Relaxed structures: CaNi4O8

In CaNi4O8, a fraction x of the O atoms was replaced by S. Every composition used one cell of 13 atoms with 8 of these sites, and the atoms and the lattice relaxed.

CaNi4O8 (R-3m), spin-polarized, relaxed in HSE03:
{"group": "R-3m", "cell": {"a": 5.643, "c": 16.786}, "sites": [["Ca", "3a", 0, 0, 0], ["Ni", "3b", 0, 0, 0.5], ["Ni", "9d", 0, 0.5, 0.5], ["O", "6c", 0, 0, 0.2224], ["O", "18h", 0.0237, 0.5118, 0.7747]]}

CaNi4S2O6 (P-3m1), spin-polarized, relaxed in r2SCAN:
{"group": "P-3m1", "cell": {"a": 5.792, "c": 5.571}, "sites": [["Ca", "1a", 0, 0, 0], ["Ni", "1b", 0, 0, 0.5], ["Ni", "3f", 0, 0.5, 0.5], ["O", "6i", 0.1601, 0.3202, 0.3277], ["S", "2d", "1/3", "2/3", 0.7642]]}

CaNi4S2O6 (P-3m1), spin-polarized, relaxed in HSE03:
{"group": "P-3m1", "cell": {"a": 5.806, "c": 5.624}, "sites": [["Ca", "1a", 0, 0, 0], ["Ni", "1b", 0, 0, 0.5], ["Ni", "3f", 0, 0.5, 0.5], ["O", "6i", 0.1568, 0.3136, 0.3269], ["S", "2d", "1/3", "2/3", 0.7557]]}

CaNi4S2O6 (P-3m1), spin-polarized, relaxed in HSE06:
{"group": "P-3m1", "cell": {"a": 5.803, "c": 5.626}, "sites": [["Ca", "1a", 0, 0, 0], ["Ni", "1b", 0, 0, 0.5], ["Ni", "3f", 0, 0.5, 0.5], ["O", "6i", 0.1566, 0.3132, 0.3269], ["S", "2d", "1/3", "2/3", 0.755]]}

CaNi4S4O4 (C2/m), relaxed in r2SCAN:
{"group": "C2/m", "cell": {"a": 10.154, "b": 5.894, "c": 7.656, "beta": 130.22}, "sites": [["Ca", "2a", 0, 0, 0], ["Ni", "2c", 0, 0, 0.5], ["Ni", "2d", 0, 0.5, 0.5], ["Ni", "4e", 0.25, 0.25, 0], ["O", "4i", 0.1956, 0, 0.8122], ["O", "4i", 0.2069, 0.5, 0.8114], ["S", "8j", 0.1213, 0.2522, 0.3953]]}

CaNi4S4O4 (C2/m), relaxed in HSE03:
{"group": "C2/m", "cell": {"a": 10.568, "b": 5.818, "c": 7.706, "beta": 131.46}, "sites": [["Ca", "2a", 0, 0, 0], ["Ni", "2c", 0, 0, 0.5], ["Ni", "2d", 0, 0.5, 0.5], ["Ni", "4e", 0.25, 0.25, 0], ["O", "4i", 0.1037, 0, 0.8116], ["O", "4i", 0.1163, 0.5, 0.8121], ["S", "8j", 0.2289, 0.2487, 0.607]]}

CaNi4S4O4 (C2/m), relaxed in HSE06:
{"group": "C2/m", "cell": {"a": 10.563, "b": 5.812, "c": 7.708, "beta": 131.46}, "sites": [["Ca", "2a", 0, 0, 0], ["Ni", "2c", 0, 0, 0.5], ["Ni", "2d", 0, 0.5, 0.5], ["Ni", "4e", 0.25, 0.25, 0], ["O", "4i", 0.1036, 0, 0.8113], ["O", "4i", 0.1166, 0.5, 0.8118], ["S", "8j", 0.2292, 0.2487, 0.6071]]}

CaNi4S6O2 (R-3m), spin-polarized, unstable to distortion according to a learned potential, relaxed in HSE03 (doubtful):
{"group": "R-3m", "cell": {"a": 6.398, "c": 20.737}, "sites": [["Ca", "3a", 0, 0, 0], ["Ni", "3b", 0, 0, 0.5], ["Ni", "9d", 0, 0.5, 0.5], ["O", "6c", 0, 0, 0.2023], ["S", "18h", 0.0028, 0.5014, 0.7706]]}

CaNi4S6O2 (R-3m), spin-polarized, unstable to distortion according to a learned potential, relaxed in HSE06 (doubtful):
{"group": "R-3m", "cell": {"a": 6.394, "c": 20.728}, "sites": [["Ca", "3a", 0, 0, 0], ["Ni", "3b", 0, 0, 0.5], ["Ni", "9d", 0, 0.5, 0.5], ["O", "6c", 0, 0, 0.2024], ["S", "18h", 0.003, 0.5015, 0.7707]]}

CaNi4S8 (R-3m), relaxed in PBEsol:
{"group": "R-3m", "cell": {"a": 6.653, "c": 19.486}, "sites": [["Ca", "3a", 0, 0, 0], ["Ni", "3b", 0, 0, 0.5], ["Ni", "9d", 0, 0.5, 0.5], ["S", "6c", 0, 0, 0.2272], ["S", "18h", 0.0037, 0.5019, 0.7729]]}

CaNi4S8 (R-3m), relaxed in r2SCAN:
{"group": "R-3m", "cell": {"a": 6.688, "c": 19.771}, "sites": [["Ca", "3a", 0, 0, 0], ["Ni", "3b", 0, 0, 0.5], ["Ni", "9d", 0, 0.5, 0.5], ["S", "6c", 0, 0, 0.2275], ["S", "18h", 0.004, 0.502, 0.7724]]}

CaNi4S8 (R-3m), relaxed in HSE03:
{"group": "R-3m", "cell": {"a": 6.657, "c": 20.061}, "sites": [["Ca", "3a", 0, 0, 0], ["Ni", "3b", 0, 0, 0.5], ["Ni", "9d", 0, 0.5, 0.5], ["S", "6c", 0, 0, 0.2265], ["S", "18h", 0.0071, 0.5035, 0.7735]]}

CaNi4S8 (R-3m), relaxed in HSE06:
{"group": "R-3m", "cell": {"a": 6.65, "c": 20.078}, "sites": [["Ca", "3a", 0, 0, 0], ["Ni", "3b", 0, 0, 0.5], ["Ni", "9d", 0, 0.5, 0.5], ["S", "6c", 0, 0, 0.2264], ["S", "18h", 0.0076, 0.5038, 0.7735]]}
